Relaxed structures: BaSr2Sn3O9

In BaSr2Sn3O9, every Sn atom was replaced by Ti, Ge or Zr. Each began in the structure of BaSr2Sn3O9, and the atoms and the lattice relaxed within its symmetry.

BaSr2Ge3O9 (P4/mmm), relaxed in PBEsol (VASP):
{"group": "P4/mmm", "cell": {"a": 3.843, "c": 11.52}, "sites": [["Ba", "1d", 0.5, 0.5, 0.5], ["Ge", "1a", 0, 0, 0], ["Ge", "2g", 0, 0, 0.329], ["O", "1b", 0, 0, 0.5], ["O", "2f", 0, 0.5, 0], ["O", "2g", 0, 0, 0.1644], ["O", "4i", 0, 0.5, 0.3258], ["Sr", "2h", 0.5, 0.5, 0.1637]]}

BaSr2Ge3O9 (P4/mmm), held on the lattice of BaSr2Sn3O9, relaxed in r2SCAN (VASP):
{"group": "P4/mmm", "cell": {"a": 4.09, "c": 12.268}, "sites": [["Ba", "1d", 0.5, 0.5, 0.5], ["Ge", "1a", 0, 0, 0], ["Ge", "2g", 0, 0, 0.3246], ["O", "1b", 0, 0, 0.5], ["O", "2f", 0, 0.5, 0], ["O", "2g", 0, 0, 0.1627], ["O", "4i", 0, 0.5, 0.3227], ["Sr", "2h", 0.5, 0.5, 0.1632]]}

BaSr2Ge3O9 (P4/mmm), held on the lattice of BaSr2Sn3O9, relaxed in PBEsol (VASP):
{"group": "P4/mmm", "cell": {"a": 4.084, "c": 12.25}, "sites": [["Ba", "1d", 0.5, 0.5, 0.5], ["Ge", "1a", 0, 0, 0], ["Ge", "2g", 0, 0, 0.3264], ["O", "1b", 0, 0, 0.5], ["O", "2f", 0, 0.5, 0], ["O", "2g", 0, 0, 0.1633], ["O", "4i", 0, 0.5, 0.3239], ["Sr", "2h", 0.5, 0.5, 0.1639]]}
